Cubic La2InAl from first principles

This crystal was built from La2InGa (Fm-3m) by replacing Ga by Al.

How was it computed?
r2SCAN: meta-GGA DFT (our DFT code), gave the structure
PBEsol: plane-wave DFT (our DFT code), relaxed for itself

Computing times, on virtual CPUs of a shared AMD EPYC server
Method | k-points | One run
r2SCAN (our DFT code) | 8×8×8 | 22 s on 1 CPU
PBEsol (our DFT code) | 8×8×8 | 9.9 s on 1 CPU
rMS-RPBEl (VASP) | 8×8×8 | not given
HSE06 (our DFT code) | 7×7×7 | 29 s on 4 CPUs
N12-SX (VASP) | 6×6×6 | not given
One run is the wall time to compute the 4-atom cell from scratch, at fixed geometry with those k-points, plus any analysis of its bands, orbitals and charges, which differs between methods. N12-SX (VASP) takes its exact exchange from every second k-point along each axis.

The plasma energy is the unscreened one, from the bands' slopes on the Fermi surface, which was sampled on a fine grid of its own, and not on the k-mesh. It is not the plasmon's energy, which is shifted by transitions between bands. Among metals that have been measured, Drude fits to optical data mostly come within 10% of such values for simple and noble metals. They are up to about 40% lower for transition metals and their compounds, and lower still for strongly correlated ones. The product ρλ of resistivity and mean free path follows from the Fermi surface alone, which was sampled on a fine grid of its own, and not on the k-mesh. It assumes one mean free path λ for all electrons, and gives neither ρ nor λ by itself. The smaller it is, the less resistivity a thin film's or wire's surfaces add. As a guide to real films it is rough: among metals that have been measured, fits to resistivity against thickness match it for some, and are larger for most, at times tenfold.

What does the calculation predict?
Property | Method and value
Formation energy (eV/atom) | r2SCAN gives −0.505, PBEsol gives −0.422
Volume per atom (Å³) | r2SCAN gives 29.46, PBEsol gives 28.12
Drude plasma energy (mean over directions), in eV | r2SCAN gives 3.15, PBEsol gives 3.09
Resistivity times mean free path, ρλ (mean over directions), in 10⁻¹⁶ Ω m² | r2SCAN gives 34.0, PBEsol gives 31.6

It has no band gap in r2SCAN, and the states at the Fermi level are mainly La d. It has none in HSE06 or N12-SX either. MS2 in the program GPAW has no result, as it didn't converge within the allowed steps.

What is known of its stability?
At 0 K, PBEsol finds an imaginary vibration in a supercell of 32 atoms, which may only come from too few k-points.

Where are the atoms?
data_La2InAl
_symmetry_space_group_name_H-M 'Fm-3m'
_symmetry_Int_Tables_number 225
_cell_length_a 7.783
_cell_length_b 7.783
_cell_length_c 7.783
_cell_angle_alpha 90
_cell_angle_beta 90
_cell_angle_gamma 90
loop_
_atom_site_label
_atom_site_fract_x
_atom_site_fract_y
_atom_site_fract_z
Al1 0 0 0.5
In1 0 0 0
La1 0.25 0.25 0.25